Crystal record: Zn4SSe2Te (C2/m)

This crystal was built from Pb4SSe2Te (C2/m; itself made from Pb2SeTe by substitution) by replacing Pb by Zn.

Structure relaxed by PBEsol in the program GPAW. Relaxed separately: the machine-learned potential PET-OMAD-S.

Computing times, on virtual CPUs of a shared server
Method | k-points | One run
PBEsol (GPAW) | 10×10×6 | 3.6 min on 8 CPUs
PET-OMAD-S | n/a | under 1 s on 1 CPU
One run is the wall time to compute the 8-atom cell from scratch, at fixed geometry with those k-points, plus any analysis of its bands, orbitals and charges, which differs between methods.

A machine-learned potential finds that this structure, once disturbed, distorts and gains at least 143 meV per atom. The density of states is a broadened average over interpolated bands, and can be 20% or more from the value at the Fermi level itself. The formation energy's elemental references include the S8 molecule.

The crystal is monoclinic (C2/m). Its primitive cell in JSON:
{"lattice_angstrom": [[-1.8543, 6.2844, 0.0502], [1.8543, 6.2844, 0.0502], [0.0, -1.1705, -6.4858]], "species": ["S", "Se", "Se", "Te", "Zn", "Zn", "Zn", "Zn"], "fractional": [[0.0, 0.0, 0.5], [0.749, 0.749, 0.7392], [0.251, 0.251, 0.2608], [0.5, 0.5, 0.0], [0.6175, 0.6175, 0.4004], [0.3825, 0.3825, 0.5996], [0.1338, 0.1338, 0.8427], [0.8662, 0.8662, 0.1573]]}

Formation energy (eV/atom): PBEsol gives −0.376, PET-OMAD-S gives −0.378
Volume per atom (Å³): PBEsol gives 18.87, PET-OMAD-S gives 18.96
Bulk modulus (GPa): PET-OMAD-S gives 68
Density of states at E_F (states/eV per atom): PBEsol gives 0.17

It has no band gap in PBEsol.

At 0 K, PET-OMAD-S finds it unstable, with imaginary vibration at the zone centre (down to 40i cm⁻¹).